BaPdGa (P21/c)

This crystal was built from CaPdSi (P21/c) by replacing Si by Ga, then replacing Ca by Ba.

We optimised the atoms and lattice with plane-wave r2SCAN in our DFT code, keeping the symmetry. For comparison we relaxed it with the hybrid HSE06 (our DFT code), PBEsol (our DFT code) and the machine-learned potential SevenNet-0.

Computing times, on virtual CPUs of a shared AMD EPYC server
Method | k-points | One run
r2SCAN (our DFT code) | 6×6×5 | 3 min on 2 CPUs
r2SCAN (VASP) | 6×6×5 | not given
PBEsol (our DFT code) | 6×6×5 | 2.9 min on 1 CPU
r2SCAN+SOC (our DFT code) | 6×6×5 | 4.1 min on 6 CPUs
HSE06 (our DFT code) | 6×6×5 | 2.5 min on 12 CPUs
HISS (our DFT code) | 6×6×5 | 3.6 min on 12 CPUs
SevenNet-0 | n/a | under 1 s on 1 CPU
One run is the wall time to compute the 12-atom cell from scratch, at fixed geometry with those k-points, plus any analysis of its bands, orbitals and charges, which differs between methods.

The cell's proportions changed by 26% as it relaxed. HSE06 tends to make a metal's bands too wide and its moments too large, so a GGA is often nearer to measurement. The density of states is a broadened average over interpolated bands, and can be 20% or more from the value at the Fermi level itself.

The crystal is monoclinic, P21/c (No. 14), with a = 6.747 Å, b = 6.956 Å, c = 8.210 Å, β = 121.5°. Its sites are Ga 4e (0.306, 0.142, 0.090); Ba 4e (0.802, 0.359, 0.099); Pd 4e (0.378, 0.398, 0.320).

Formation energy (eV/atom): r2SCAN gives −0.703, HSE06 gives −0.742, PBEsol gives −0.635, SevenNet-0 gives −0.693
Volume per atom (Å³): r2SCAN gives 27.39, HSE06 gives 27.76, PBEsol gives 25.99, SevenNet-0 gives 27.82
Bulk modulus (GPa): PBEsol gives 32, SevenNet-0 gives 27
Density of states within 0.4 eV of E_F (states/eV per atom): r2SCAN gives 0.60, HSE06 gives 0.52, PBEsol gives 0.63
Shear modulus (GPa): PBEsol gives 13, SevenNet-0 gives 10
Debye temperature from elasticity (K): PBEsol gives 155, SevenNet-0 gives 141
Highest phonon at Γ (cm⁻¹): PBEsol gives 240, SevenNet-0 gives 215

It has no band gap in r2SCAN. It has none in HSE06 or HISS either.

At 0 K, PBEsol finds no imaginary vibration at the zone centre.